Relaxed structures: CoAsP

Biaxial strain was applied to CoAsP in the (001) plane. Positive strain is tensile. Indices refer to the conventional cell of the ordered crystal (P21). The atoms and the rest of the lattice relaxed, so that the only stress is the imposed one.

CoAsP (P21), -1.2% biaxial strain in the (001) plane, relaxed in PBE (Quantum ESPRESSO) (doubtful):
{"group": "P2_1", "cell": {"a": 5.682, "b": 5.667, "c": 5.825, "beta": 114.57}, "sites": [["As", "2a", 0.1545, 0.3645, 0.1271], ["As", "2a", 0.3425, 0.6356, 0.929], ["Co", "2a", 0.2719, 0.9987, 0.0449], ["Co", "2a", 0.2724, 0.5022, 0.5366], ["P", "2a", 0.1581, 0.126, 0.6176], ["P", "2a", 0.3386, 0.8729, 0.4297]]}

CoAsP (P21), -2.4% biaxial strain in the (001) plane, relaxed in PBE (Quantum ESPRESSO) (doubtful):
{"group": "P2_1", "cell": {"a": 5.613, "b": 5.598, "c": 5.838, "beta": 113.92}, "sites": [["As", "2a", 0.1557, 0.3648, 0.133], ["As", "2a", 0.3414, 0.6346, 0.9293], ["Co", "2a", 0.2716, 0.9985, 0.048], ["Co", "2a", 0.2719, 0.5022, 0.5391], ["P", "2a", 0.1587, 0.1268, 0.6217], ["P", "2a", 0.3375, 0.8732, 0.4306]]}

CoAsP (P21), -3.6% biaxial strain in the (001) plane, relaxed in PBE (Quantum ESPRESSO) (doubtful):
{"group": "P2_1", "cell": {"a": 5.544, "b": 5.529, "c": 5.852, "beta": 113.27}, "sites": [["As", "2a", 0.1569, 0.3652, 0.1393], ["As", "2a", 0.3401, 0.6334, 0.9296], ["Co", "2a", 0.2711, 0.9982, 0.0512], ["Co", "2a", 0.2714, 0.5022, 0.5417], ["P", "2a", 0.1593, 0.1274, 0.6261], ["P", "2a", 0.3362, 0.8736, 0.4314]]}

CoAsP (P21), -3.6% biaxial strain in the (001) plane, other dimensions held, relaxed in PBE (Quantum ESPRESSO) (doubtful):
{"group": "P2_1", "cell": {"a": 5.544, "b": 5.529, "c": 5.777, "beta": 114.4}, "sites": [["As", "2a", 0.1567, 0.3643, 0.1346], ["As", "2a", 0.3408, 0.6344, 0.9305], ["Co", "2a", 0.2715, 0.9987, 0.0487], ["Co", "2a", 0.2717, 0.502, 0.5402], ["P", "2a", 0.1592, 0.1275, 0.6238], ["P", "2a", 0.3367, 0.8731, 0.4317]]}
